MgCdHg2S4 (P3m1)

MgCdHg2S4 was derived from MgCdHg2Se4 (P3m1; itself made from CdSe by substitution) by rearranging the Mg and Hg atoms into a pattern of space group P3m1, then replacing Se by S.

How was it computed?
We optimised the atoms and lattice with plane-wave HSE06 in VASP, keeping the symmetry. For comparison we relaxed it with r2SCAN (VASP).

Computing times, on virtual CPUs of a shared Intel Xeon server
Method | k-points | One run
HSE06 (VASP) | 4×4×1 | 5.6 min on 16 CPUs
r2SCAN (VASP) | 7×7×1 | 3.5 min on 4 CPUs
PBEsol0 (VASP) | 4×4×1 | 3.8 min on 16 CPUs
One run is the wall time to compute the 16-atom cell from scratch, at fixed geometry with those k-points, plus any analysis of its bands, orbitals and charges, which differs between methods. Semilocal runs correct the energies, forces and stresses of HSE06 (VASP) for a coarse k-mesh, and a single run's time leaves them out.

Spin-orbit coupling is left out of the properties listed below, though the crystal holds Hg. The formation energy's elemental references include the S8 molecule. The HSE06 k-mesh is coarse, which can put its gap about 0.05 eV off.

Where are the atoms?
The crystal is trigonal (P3m1). Its primitive cell in POSCAR format:
MgCdHg2S4
1.0
-2.076 -3.5958 0
4.152 0 0
0 0 26.8967
Mg Hg S Cd
2 4 8 2
Direct
0 0 0.3699
0.6667 0.3333 0.2532
0 0 0.877
0 0 0.1324
0 0 0.6204
0.6667 0.3333 0.7486
0 0 0.228
0 0 0.7161
0.6667 0.3333 0.0994
0.6667 0.3333 0.5879
0 0 0.4611
0 0 0.9727
0.6667 0.3333 0.3442
0.6667 0.3333 0.8444
0.6667 0.3333 0.4926
0.6667 0.3333 0.0039

What does the calculation predict?
Band gap (eV): HSE06 gives 1.09, r2SCAN gives 0.50
Formation energy (eV/atom): HSE06 gives −0.676, r2SCAN gives −0.704
Volume per atom (Å³): HSE06 gives 25.10, r2SCAN gives 25.10

In HSE06 the gap is direct; the valence edge is mainly S p and Hg d; the conduction edge is mainly Hg s and S s. The hybrid PBEsol0 in the program VASP disagrees on the band gap, giving 1.65 eV. PBEsol in the program VASP disagrees on the band gap, giving 0.17 eV.

What is known of its stability?
At 0 K, the machine-learned potential MACE-MPA-0 finds no imaginary vibration in a supercell of 64 atoms.